Computed properties of Rb2SnGeSbBi (Cm)

Rb2SnGeSbBi was modelled from Rb2Sn2SbBi (P3m1) by replacing 50% of the Sn by Ge in an ordered pattern.

How was it computed?
PBEsol: plane-wave DFT (our DFT code), gave the structure
PET-OMat-S+D3(BJ): machine-learned potential, relaxed for itself
r2SCAN: meta-GGA DFT (our DFT code), relaxed for itself

Computing times, on virtual CPUs of a shared Intel Xeon server
Method | k-points | One run
PBEsol (our DFT code) | 6×6×6 | 2.5 min on 4 CPUs
r2SCAN (our DFT code) | 6×6×6 | 3.6 min on 2 CPUs
TASK (GPAW) | 6×6×6 | not given
HISS (our DFT code) | 4×4×4 | 2 min on 6 CPUs
HSE06 (our DFT code) | 4×4×4 | 1.7 min on 6 CPUs
PET-OMat-S+D3(BJ) | n/a | under 1 s on 1 CPU
One run is the wall time to compute the 12-atom cell from scratch, at fixed geometry with those k-points, plus any analysis of its bands, orbitals and charges, which differs between methods. Semilocal runs correct the energies, forces and stresses of HISS (our DFT code) and HSE06 (our DFT code) for a coarse k-mesh, and a single run's time leaves them out.

Spin-orbit coupling is left out of the properties listed below, though the crystal holds Bi and Sb.

What does the calculation predict?
Property | Method and value
Band gap (eV) | r2SCAN gives 0.19
Formation energy (eV/atom) | PBEsol gives −0.244, PET-OMat-S+D3(BJ) gives −0.233, r2SCAN gives −0.324
Volume per atom (Å³) | PBEsol gives 36.57, PET-OMat-S+D3(BJ) gives 36.96, r2SCAN gives 37.74
Bulk modulus (GPa) | PBEsol gives 24, PET-OMat-S+D3(BJ) gives 24, r2SCAN gives 24

TASK in the program GPAW disagrees on the band gap, giving 0.67 eV.

What is known of its stability?
At 0 K, PBEsol finds no imaginary vibration at the zone centre. Its PBEsol energy of mixing from Rb2Sn2SbBi and Rb2Ge2SbBi in the P3m1 structure is +7 meV/atom.

Where are the atoms?
The crystal is monoclinic (Cm). Its primitive cell in fractional coordinates:
a, b, c = 4.357, 7.507, 14.091 Å; α, β, γ = 105.26°, 98.89°, 90°
Rb 0.003 0.9991 0.006
Rb 0.5009 0.5041 0.0019
Rb 0.7592 0.0849 0.5184
Rb 0.2499 0.5868 0.4999
Ge 0.3539 0.02 0.7079
Ge 0.0989 0.7661 0.1979
Sn 0.8527 0.5257 0.7054
Sn 0.6017 0.2657 0.2035
Sb 0.902 0.2247 0.804
Sb 0.4042 0.7525 0.8084
Bi 0.6512 0.6684 0.3025
Bi 0.1553 0.1351 0.3106